Relaxed structures: Si2GeSn

A uniaxial stress strained Si2GeSn along [010]. Positive strain is tensile. Indices refer to the conventional cell of the ordered crystal (Cm). The atoms and the rest of the lattice relaxed, so that the only stress is the imposed one.

Si2GeSn (Cm), relaxed in r2SCAN (our DFT code):
{"group": "Cm", "cell": {"a": 14.727, "b": 4.081, "c": 6.7, "beta": 96.3}, "sites": [["Ge", "2a", 0.2269, 0.5, 0.5856], ["Ge", "2a", 0.4402, 0, 0.3701], ["Si", "2a", 0.0552, 0, 0.8473], ["Si", "2a", 0.0616, 0.5, 0.6529], ["Si", "2a", 0.2757, 0, 0.4321], ["Si", "2a", 0.2854, 0.5, 0.9288], ["Sn", "2a", 0.2101, 0, 0.0624], ["Sn", "2a", 0.4449, 0.5, 0.1208]]}

Si2GeSn (Cm), relaxed in PBEsol (our DFT code):
{"group": "Cm", "cell": {"a": 14.663, "b": 4.079, "c": 6.673, "beta": 96.17}, "sites": [["Ge", "2a", 0.2264, 0.5, 0.5847], ["Ge", "2a", 0.4402, 0, 0.3707], ["Si", "2a", 0.0551, 0, 0.8463], ["Si", "2a", 0.0617, 0.5, 0.6535], ["Si", "2a", 0.2758, 0, 0.4322], ["Si", "2a", 0.2856, 0.5, 0.9287], ["Sn", "2a", 0.21, 0, 0.0621], ["Sn", "2a", 0.4452, 0.5, 0.1218]]}

Si2GeSn (Cm), relaxed in BEEF-vdW (VASP):
{"group": "Cm", "cell": {"a": 14.902, "b": 4.129, "c": 6.783, "beta": 96.39}, "sites": [["Ge", "2a", 0.2263, 0.5, 0.5855], ["Ge", "2a", 0.4401, 0, 0.3712], ["Si", "2a", 0.0554, 0, 0.8463], ["Si", "2a", 0.0615, 0.5, 0.6547], ["Si", "2a", 0.2754, 0, 0.4324], ["Si", "2a", 0.2855, 0.5, 0.9284], ["Sn", "2a", 0.2105, 0, 0.0618], ["Sn", "2a", 0.4453, 0.5, 0.1197]]}

Si2GeSn (Cm), relaxed in HSE06 (our DFT code):
{"group": "Cm", "cell": {"a": 14.738, "b": 4.074, "c": 6.701, "beta": 96.41}, "sites": [["Ge", "2a", 0.2265, 0.5, 0.5853], ["Ge", "2a", 0.44, 0, 0.3699], ["Si", "2a", 0.0554, 0, 0.8491], ["Si", "2a", 0.0618, 0.5, 0.6538], ["Si", "2a", 0.2757, 0, 0.4311], ["Si", "2a", 0.2854, 0.5, 0.9286], ["Sn", "2a", 0.2106, 0, 0.0617], ["Sn", "2a", 0.4446, 0.5, 0.1206]]}

Si2GeSn (Cm), -0.5% uniaxial strain along [010], relaxed in r2SCAN (our DFT code):
{"group": "Cm", "cell": {"a": 14.739, "b": 4.061, "c": 6.708, "beta": 96.36}, "sites": [["Ge", "2a", 0.2268, 0.5, 0.5857], ["Ge", "2a", 0.4402, 0, 0.3704], ["Si", "2a", 0.0552, 0, 0.8478], ["Si", "2a", 0.0616, 0.5, 0.6528], ["Si", "2a", 0.2758, 0, 0.4318], ["Si", "2a", 0.2856, 0.5, 0.9283], ["Sn", "2a", 0.21, 0, 0.0627], ["Sn", "2a", 0.4448, 0.5, 0.1204]]}

Si2GeSn (Cm), -0.5% uniaxial strain along [010], relaxed in PBEsol (our DFT code):
{"group": "Cm", "cell": {"a": 14.681, "b": 4.059, "c": 6.684, "beta": 96.25}, "sites": [["Ge", "2a", 0.2263, 0.5, 0.5848], ["Ge", "2a", 0.4402, 0, 0.371], ["Si", "2a", 0.055, 0, 0.8469], ["Si", "2a", 0.0618, 0.5, 0.6533], ["Si", "2a", 0.276, 0, 0.4319], ["Si", "2a", 0.2857, 0.5, 0.9282], ["Sn", "2a", 0.2099, 0, 0.0625], ["Sn", "2a", 0.4451, 0.5, 0.1214]]}

Si2GeSn (Cm), -0.5% uniaxial strain along [010], relaxed in HSE06 (our DFT code):
{"group": "Cm", "cell": {"a": 14.748, "b": 4.054, "c": 6.709, "beta": 96.47}, "sites": [["Ge", "2a", 0.2264, 0.5, 0.5854], ["Ge", "2a", 0.44, 0, 0.3702], ["Si", "2a", 0.0554, 0, 0.8495], ["Si", "2a", 0.0618, 0.5, 0.6537], ["Si", "2a", 0.2758, 0, 0.4308], ["Si", "2a", 0.2855, 0.5, 0.9282], ["Sn", "2a", 0.2105, 0, 0.0621], ["Sn", "2a", 0.4446, 0.5, 0.1202]]}

Si2GeSn (Cm), -1% uniaxial strain along [010], relaxed in r2SCAN (our DFT code):
{"group": "Cm", "cell": {"a": 14.75, "b": 4.041, "c": 6.717, "beta": 96.41}, "sites": [["Ge", "2a", 0.2267, 0.5, 0.5859], ["Ge", "2a", 0.4402, 0, 0.3707], ["Si", "2a", 0.0551, 0, 0.8482], ["Si", "2a", 0.0616, 0.5, 0.6527], ["Si", "2a", 0.2759, 0, 0.4316], ["Si", "2a", 0.2857, 0.5, 0.9279], ["Sn", "2a", 0.2099, 0, 0.0631], ["Sn", "2a", 0.4448, 0.5, 0.1199]]}

Si2GeSn (Cm), -1% uniaxial strain along [010], relaxed in PBEsol (our DFT code):
{"group": "Cm", "cell": {"a": 14.699, "b": 4.038, "c": 6.694, "beta": 96.33}, "sites": [["Ge", "2a", 0.2262, 0.5, 0.5848], ["Ge", "2a", 0.4402, 0, 0.3713], ["Si", "2a", 0.055, 0, 0.8475], ["Si", "2a", 0.0619, 0.5, 0.6531], ["Si", "2a", 0.2761, 0, 0.4316], ["Si", "2a", 0.2858, 0.5, 0.9277], ["Sn", "2a", 0.2097, 0, 0.0629], ["Sn", "2a", 0.4451, 0.5, 0.1209]]}

Si2GeSn (Cm), -1% uniaxial strain along [010], relaxed in HSE06 (our DFT code):
{"group": "Cm", "cell": {"a": 14.758, "b": 4.034, "c": 6.718, "beta": 96.52}, "sites": [["Ge", "2a", 0.2263, 0.5, 0.5855], ["Ge", "2a", 0.44, 0, 0.3705], ["Si", "2a", 0.0554, 0, 0.8499], ["Si", "2a", 0.0618, 0.5, 0.6536], ["Si", "2a", 0.2758, 0, 0.4306], ["Si", "2a", 0.2857, 0.5, 0.9277], ["Sn", "2a", 0.2103, 0, 0.0624], ["Sn", "2a", 0.4446, 0.5, 0.1198]]}

Si2GeSn (Cm), -1.5% uniaxial strain along [010], relaxed in r2SCAN (our DFT code):
{"group": "Cm", "cell": {"a": 14.761, "b": 4.02, "c": 6.725, "beta": 96.47}, "sites": [["Ge", "2a", 0.2266, 0.5, 0.586], ["Ge", "2a", 0.4401, 0, 0.371], ["Si", "2a", 0.0551, 0, 0.8487], ["Si", "2a", 0.0617, 0.5, 0.6526], ["Si", "2a", 0.276, 0, 0.4313], ["Si", "2a", 0.2858, 0.5, 0.9274], ["Sn", "2a", 0.2098, 0, 0.0635], ["Sn", "2a", 0.4448, 0.5, 0.1196]]}

Si2GeSn (Cm), -1.5% uniaxial strain along [010], relaxed in PBEsol (our DFT code):
{"group": "Cm", "cell": {"a": 14.711, "b": 4.018, "c": 6.703, "beta": 96.39}, "sites": [["Ge", "2a", 0.2262, 0.5, 0.585], ["Ge", "2a", 0.4401, 0, 0.3716], ["Si", "2a", 0.055, 0, 0.848], ["Si", "2a", 0.0619, 0.5, 0.653], ["Si", "2a", 0.2762, 0, 0.4313], ["Si", "2a", 0.286, 0.5, 0.9272], ["Sn", "2a", 0.2096, 0, 0.0633], ["Sn", "2a", 0.445, 0.5, 0.1205]]}

Si2GeSn (Cm), -1.5% uniaxial strain along [010], relaxed in BEEF-vdW (VASP):
{"group": "Cm", "cell": {"a": 14.941, "b": 4.067, "c": 6.81, "beta": 96.58}, "sites": [["Ge", "2a", 0.2261, 0.5, 0.5858], ["Ge", "2a", 0.4399, 0, 0.3723], ["Si", "2a", 0.0554, 0, 0.8476], ["Si", "2a", 0.0616, 0.5, 0.6544], ["Si", "2a", 0.2757, 0, 0.4317], ["Si", "2a", 0.2859, 0.5, 0.927], ["Sn", "2a", 0.2102, 0, 0.0629], ["Sn", "2a", 0.4452, 0.5, 0.1183]]}

Si2GeSn (Cm), -1.5% uniaxial strain along [010], relaxed in HSE06 (our DFT code):
{"group": "Cm", "cell": {"a": 14.768, "b": 4.013, "c": 6.726, "beta": 96.57}, "sites": [["Ge", "2a", 0.2262, 0.5, 0.5857], ["Ge", "2a", 0.44, 0, 0.3708], ["Si", "2a", 0.0554, 0, 0.8503], ["Si", "2a", 0.0618, 0.5, 0.6535], ["Si", "2a", 0.2759, 0, 0.4303], ["Si", "2a", 0.2858, 0.5, 0.9273], ["Sn", "2a", 0.2102, 0, 0.0627], ["Sn", "2a", 0.4446, 0.5, 0.1194]]}

Si2GeSn (Cm), -1.5% uniaxial strain along [010], other dimensions held, relaxed in r2SCAN (our DFT code):
{"group": "Cm", "cell": {"a": 14.728, "b": 4.02, "c": 6.699, "beta": 96.3}, "sites": [["Ge", "2a", 0.2267, 0.5, 0.5858], ["Ge", "2a", 0.4402, 0, 0.3711], ["Si", "2a", 0.0552, 0, 0.8482], ["Si", "2a", 0.0617, 0.5, 0.6523], ["Si", "2a", 0.2761, 0, 0.4316], ["Si", "2a", 0.2858, 0.5, 0.9276], ["Sn", "2a", 0.2096, 0, 0.0637], ["Sn", "2a", 0.4447, 0.5, 0.1197]]}

Si2GeSn (Cm), -1.5% uniaxial strain along [010], other dimensions held, relaxed in PBEsol (our DFT code):
{"group": "Cm", "cell": {"a": 14.663, "b": 4.018, "c": 6.673, "beta": 96.17}, "sites": [["Ge", "2a", 0.2262, 0.5, 0.5848], ["Ge", "2a", 0.4403, 0, 0.3717], ["Si", "2a", 0.055, 0, 0.8473], ["Si", "2a", 0.0619, 0.5, 0.6527], ["Si", "2a", 0.2763, 0, 0.4317], ["Si", "2a", 0.2859, 0.5, 0.9275], ["Sn", "2a", 0.2093, 0, 0.0636], ["Sn", "2a", 0.445, 0.5, 0.1207]]}

Si2GeSn (Cm), -1.5% uniaxial strain along [010], other dimensions held, relaxed in HSE06 (our DFT code):
{"group": "Cm", "cell": {"a": 14.736, "b": 4.013, "c": 6.701, "beta": 96.41}, "sites": [["Ge", "2a", 0.2263, 0.5, 0.5855], ["Ge", "2a", 0.44, 0, 0.3709], ["Si", "2a", 0.0554, 0, 0.8499], ["Si", "2a", 0.0619, 0.5, 0.6533], ["Si", "2a", 0.276, 0, 0.4306], ["Si", "2a", 0.2858, 0.5, 0.9274], ["Sn", "2a", 0.21, 0, 0.0629], ["Sn", "2a", 0.4445, 0.5, 0.1195]]}
